Cubic Eu3CoO4 from first principles

This crystal was modelled from EuO (Fm-3m) by replacing 25% of the Eu by Ba in an ordered pattern, then replacing Ba by Co.

How was it computed?
The geometry is from PBE (our DFT code, 420 eV cutoff) under symmetry constraints. Single-point runs followed with PBEsol+U (VASP; U = 6 eV on Eu f) and r2SCAN (our DFT code). Values from the machine-learned potential MACE-MPA-0 follow a separate relaxation.

Computing times, on virtual CPUs of a shared Intel Xeon (Granite Rapids) server
Method | k-points | One run
PBE (our DFT code) | 8×8×8 | 2 min on 1 CPU
PBEsol+U (VASP) | 8×8×8 | not given
r2SCAN (our DFT code) | 8×8×8 | 2.1 min on 2 CPUs
HSE06 (our DFT code) | 4×4×4 | 4.2 min on 2 CPUs
MACE-MPA-0 | n/a | under 1 s on 1 CPU
One run is the wall time to compute the 8-atom cell from scratch, at fixed geometry with those k-points, plus any analysis of its bands, orbitals and charges, which differs between methods.

A machine-learned potential finds that this structure, once disturbed, distorts and gains at least 14 meV per atom. The density of states is a broadened average over interpolated bands, and can be 20% or more from the value at the Fermi level itself. PBE: Without U the 4f levels lie too near the Fermi level. PBEsol+U: An open 4f shell can settle in one of several states. r2SCAN: Without U the 4f levels lie too near the Fermi level. Bulk Eu3CoO4 was computed with parallel spins. At its relaxed geometry under PBE, the lower of two antiparallel starts ends within 15 meV per magnetic atom, so the true order is left open.

What does the calculation predict?
Property | Method and value
Formation energy (eV/atom) | PBE gives −2.215
Spin moment per atom (μB) | PBE gives 2.76, PBEsol+U gives 2.83, r2SCAN gives 2.76
Volume per atom (Å³) | PBE gives 14.81, MACE-MPA-0 gives 14.95
Bulk modulus (GPa) | PBE gives 108, MACE-MPA-0 gives 98
Density of states at E_F (states/eV per atom) | PBE gives 1.32, PBEsol+U gives 1.10, r2SCAN gives 1.20
Shear modulus (GPa) | PBE gives 56, MACE-MPA-0 gives 62

It has no band gap in PBE.

What is known of its stability?
At 0 K, MACE-MPA-0 finds it unstable, with imaginary vibration at the zone centre (down to 125i cm⁻¹).

Where are the atoms?
Cubic, Pm-3m (No. 221), with a = 4.912 Å
O 1b (1/2, 1/2, 1/2), 3d (0, 0, 1/2)
Co 1a (0, 0, 0)
Eu 3c (0, 1/2, 1/2)